Relaxed structures: Sn4S3Se5

In Sn4S3Se5, one Sn atom in 8 (site 3 of 4) was replaced by In or Bi. All runs used one cell of 24 atoms, in which the atoms and the lattice relaxed.

Sn4S3Se5 (P1), relaxed in r2SCAN+D3(BJ) (VASP):
24
Lattice="-1.6189 3.7662 6.3161 1.6181 3.7662 -6.3163 -12.6676 -1.8817 0.1141" pbc="T T T"
Sn -5.183 1.885 -4.695
Se -0.467 3.766 -4.604
Se -3.925 3.768 -3.244
Sn -11.858 0.001 -3.03
S -7.123 1.884 -2.954
Sn -11.859 3.767 -3.03
Se -10.586 1.884 -1.595
Sn -6.007 0.001 -1.543
Sn -6.007 3.767 -1.543
S -1.122 1.882 -1.416
S -1.122 5.649 -1.416
Se -4.737 1.884 -0.102
Se -4.737 5.651 -0.102
Sn -0.001 3.766 -0.014
S -7.928 0.001 0.214
S -7.929 3.767 0.214
Se -11.407 0.001 1.56
Sn -6.802 1.885 1.621
Se -11.407 3.767 1.559
Se -2.086 3.766 1.713
Se -5.543 3.768 3.072
S -8.742 1.884 3.362
Se -12.205 1.884 4.721
Sn -1.619 3.766 6.303

Sn4S3Se5 (P1), relaxed in rev-vdW-DF2 (VASP):
24
Lattice="-1.6337 3.8017 6.3763 1.6322 3.8018 -6.3768 -12.4626 -1.8983 0.1967" pbc="T T T"
Sn -5.065 1.903 -4.698
Se -0.485 3.801 -4.648
Se -3.791 3.804 -3.227
Sn -11.644 0.002 -2.977
Sn -11.645 3.803 -2.977
S -7.038 1.902 -2.948
Sn -5.906 0.002 -1.518
Se -10.354 1.903 -1.525
Sn -5.907 3.804 -1.519
S -1.141 1.9 -1.433
S -1.142 5.702 -1.434
Se -4.61 1.903 -0.066
Se -4.611 5.705 -0.066
Sn -0.004 3.802 -0.014
S -7.848 0.001 0.259
S -7.849 3.803 0.258
Se -11.181 0.003 1.656
Sn -6.698 1.903 1.678
Se -11.182 3.805 1.656
Se -2.118 3.801 1.729
Se -5.423 3.803 3.149
S -8.671 1.902 3.429
Se -11.987 1.903 4.852
Sn -1.637 3.802 6.362

In substituting for Sn (site 3 of 4) in Sn4S3Se5 (P1), 1 in 8, relaxed in r2SCAN+D3(BJ) (VASP):
24
Lattice="-1.6138 3.737 6.3005 1.6171 3.7503 -6.3076 -12.7335 -1.8745 0.0989" pbc="T T T"
Se -0.471 3.75 -4.605
Se -3.928 3.747 -3.257
Sn -11.912 0.002 -3.044
S -7.172 1.827 -2.988
Sn -11.908 3.744 -3.046
Se -10.632 1.873 -1.604
In -6.131 3.741 -1.574
S -1.119 1.874 -1.424
S -1.119 5.617 -1.43
Se -4.743 1.847 -0.083
Se -4.738 5.642 -0.085
Sn 0.001 3.746 -0.022
S -7.97 -0.004 0.204
S -7.985 3.74 0.251
Se -11.454 -0.001 1.539
Se -11.458 3.74 1.533
Sn -6.847 1.875 1.615
Sn -6.849 5.602 1.612
Se -2.086 3.739 1.7
Se -5.536 3.741 3.075
S -8.785 1.909 3.317
Se -12.249 1.866 4.698
Sn -7.675 3.736 4.736
Sn -1.612 3.737 6.283

In substituting for Sn (site 3 of 4) in Sn4S3Se5 (P1), 1 in 8, relaxed in rev-vdW-DF2 (VASP) (doubtful: it relaxed to a cell whose proportions differ from the given one's by over 8%):
24
Lattice="-1.6028 3.8108 6.4386 1.6243 3.8318 -6.4456 -11.9871 -1.9446 0.2896" pbc="T T T"
Se -0.496 3.827 -4.7
Sn 0.8 1.913 -3.201
Se -3.555 3.81 -3.235
Sn 0.806 5.731 -3.209
S -6.767 1.858 -2.953
Se -9.881 1.878 -1.467
In -5.724 3.808 -1.509
S -1.137 1.923 -1.435
S -1.13 5.733 -1.441
Se -4.373 1.885 -0.028
Sn 0.016 3.824 -0.018
Se -4.366 5.721 -0.033
S -7.586 -0.014 0.317
S -7.584 3.803 0.368
Sn -6.419 1.893 1.744
Se -2.099 3.818 1.737
Sn -6.413 5.709 1.741
Se -10.711 -0.04 1.764
Se -10.705 3.789 1.758
Se -5.136 3.799 3.224
S -8.382 1.938 3.486
Sn -7.261 3.798 4.948
Se -11.501 1.86 4.975
Sn -1.61 3.813 6.418

Bi substituting for Sn (site 3 of 4) in Sn4S3Se5 (P1), 1 in 8, relaxed in r2SCAN+D3(BJ) (VASP):
24
Lattice="-1.6151 3.7924 6.3643 1.6353 3.7943 -6.3603 -12.6541 -1.9275 0.133" pbc="T T T"
Se -0.44 3.804 -4.628
Se -3.839 3.771 -3.338
Sn -11.837 -0.03 -3.032
S -7.137 1.776 -3.035
Sn -11.82 3.767 -3.029
Se -10.564 1.864 -1.592
Bi -5.984 3.776 -1.541
S -1.106 1.901 -1.42
S -1.096 5.696 -1.42
Se -4.693 1.798 -0.041
Sn 0.008 3.795 -0.013
Se -4.686 5.747 -0.038
S -7.912 -0.013 0.23
S -7.988 3.782 0.34
Se -11.393 -0.031 1.584
Sn -6.796 1.889 1.648
Se -11.391 3.757 1.585
Se -2.071 3.795 1.733
Sn -6.786 5.663 1.65
Se -5.515 3.772 3.107
S -8.764 1.989 3.328
Se -12.187 1.865 4.771
Sn -7.614 3.775 4.808
Sn -1.611 3.794 6.349

Bi substituting for Sn (site 3 of 4) in Sn4S3Se5 (P1), 1 in 8, relaxed in rev-vdW-DF2 (VASP):
24
Lattice="-1.624 3.8292 6.4285 1.6529 3.8321 -6.4228 -12.3962 -1.9615 0.2267" pbc="T T T"
Se -0.457 3.846 -4.675
Se -3.673 3.8 -3.313
Sn -11.571 -0.046 -2.968
S -7.021 1.787 -3.025
Sn -11.547 3.79 -2.964
Se -10.275 1.867 -1.512
Bi -5.854 3.806 -1.511
S -1.125 1.921 -1.437
S -1.11 5.752 -1.437
Se -4.534 1.812 0.001
Sn 0.009 3.832 -0.013
Se -4.524 5.792 0.002
S -7.8 -0.019 0.282
S -7.875 3.812 0.394
Se -11.112 -0.047 1.693
Sn -6.658 1.9 1.714
Se -11.107 3.776 1.695
Sn -6.644 5.711 1.717
Se -2.101 3.832 1.75
Se -5.363 3.799 3.193
S -8.663 1.999 3.401
Se -11.911 1.868 4.916
Sn -7.494 3.805 4.902
Sn -1.622 3.831 6.412
